Relaxed structures: Cu2InAlO4

In Cu2InAlO4, one Al atom in 4 was replaced by Si, Zn or Pb. All runs used one cell of 32 atoms, in which the atoms and the lattice relaxed.

Si substituting for Al in Cu2InAlO4 (P-3m1), 1 in 4, relaxed in PBE (Quantum ESPRESSO):
{"group": "P-3m1", "cell": {"a": 6.169, "c": 11.77}, "sites": [["Al", "3f", 0, 0.5, 0.5], ["Cu", "2d", "1/3", "2/3", 0.7359], ["Cu", "6i", 0.1604, 0.3209, 0.2608], ["In", "1a", 0, 0, 0], ["In", "3e", 0, 0.5, 0], ["O", "2d", "1/3", "2/3", 0.5703], ["O", "2d", "1/3", "2/3", 0.8946], ["O", "6i", 0.1552, 0.3104, 0.4228], ["O", "6i", 0.1667, 0.3333, 0.1036], ["Si", "1b", 0, 0, 0.5]]}

Zn substituting for Al in Cu2InAlO4 (P-3m1), 1 in 4, relaxed in PBE (Quantum ESPRESSO):
{"group": "P-3m1", "cell": {"a": 6.291, "c": 11.587}, "sites": [["Al", "3f", 0, 0.5, 0.5], ["Cu", "2d", "1/3", "2/3", 0.7416], ["Cu", "6i", 0.1776, 0.3551, 0.2619], ["In", "1a", 0, 0, 0], ["In", "3e", 0, 0.5, 0], ["O", "2d", "1/3", "2/3", 0.5847], ["O", "2d", "1/3", "2/3", 0.9011], ["O", "6i", 0.1667, 0.3334, 0.1009], ["O", "6i", 0.1799, 0.3599, 0.4205], ["Zn", "1b", 0, 0, 0.5]]}

Pb substituting for Al in Cu2InAlO4 (P-3m1), 1 in 4, spin-polarized, relaxed in PBE (Quantum ESPRESSO):
{"group": "P-3m1", "cell": {"a": 6.445, "c": 11.587}, "sites": [["Al", "3f", 0, 0.5, 0.5], ["Cu", "2d", "1/3", "2/3", 0.7445], ["Cu", "6i", 0.1843, 0.3686, 0.2576], ["In", "1a", 0, 0, 0], ["In", "3e", 0, 0.5, 0], ["O", "2d", "1/3", "2/3", 0.5868], ["O", "2d", "1/3", "2/3", 0.9042], ["O", "6i", 0.1668, 0.3336, 0.0977], ["O", "6i", 0.1907, 0.3813, 0.4184], ["Pb", "1b", 0, 0, 0.5]]}
